Orthorhombic Hf2ZnC from first principles

The starting structure is a calculated one, made by putting other elements into a structure from the Materials Project or the Crystallography Open Database and relaxing it with the learned potential PET-OMat.

r2SCAN: meta-GGA DFT (VASP), gave the structure
PBEsol: plane-wave DFT (VASP), relaxed for itself
PET-OMAD-S: machine-learned potential, relaxed for itself

Computing times, on virtual CPUs of a shared AMD EPYC server
Method | k-points | One run
r2SCAN (VASP) | 11×8×11 | not given
r2SCAN (GPAW) | 11×8×11 | 18 min on 8 CPUs
PBEsol (VASP) | 11×8×11 | not given
PET-OMAD-S | n/a | 1 s on 1 CPU
One run is the wall time to compute the 8-atom cell from scratch, at fixed geometry with those k-points, plus any analysis of its bands, orbitals and charges, which differs between methods.

The formation energy's elemental references include diamond-cubic C. The density of states is a broadened average over interpolated bands, and can be 20% or more from the value at the Fermi level itself.

Property | r2SCAN | PBEsol | PET-OMAD-S
Formation energy (eV/atom) | −0.739 | −0.671 | −0.660
Volume per atom (Å³) | 15.58 | 15.30 | 15.31
Bulk modulus (GPa) | n/a | n/a | 137
Density of states at E_F (states/eV per atom) | 0.37 | 0.40 | n/a

It has no band gap in r2SCAN, and the states at the Fermi level are mainly Hf d.

At 0 K, PET-OMAD-S finds no imaginary vibration in a supercell of 64 atoms.

data_Hf2ZnC
_symmetry_space_group_name_H-M 'Cmcm'
_symmetry_Int_Tables_number 63
_cell_length_a 3.252
_cell_length_b 17.076
_cell_length_c 4.489
_cell_angle_alpha 90
_cell_angle_beta 90
_cell_angle_gamma 90
loop_
_atom_site_label
_atom_site_fract_x
_atom_site_fract_y
_atom_site_fract_z
C1 0 0.3032 0.25
Zn1 0 0.5404 0.25
Hf1 0 0.1066 0.75
Hf2 0 0.7094 0.25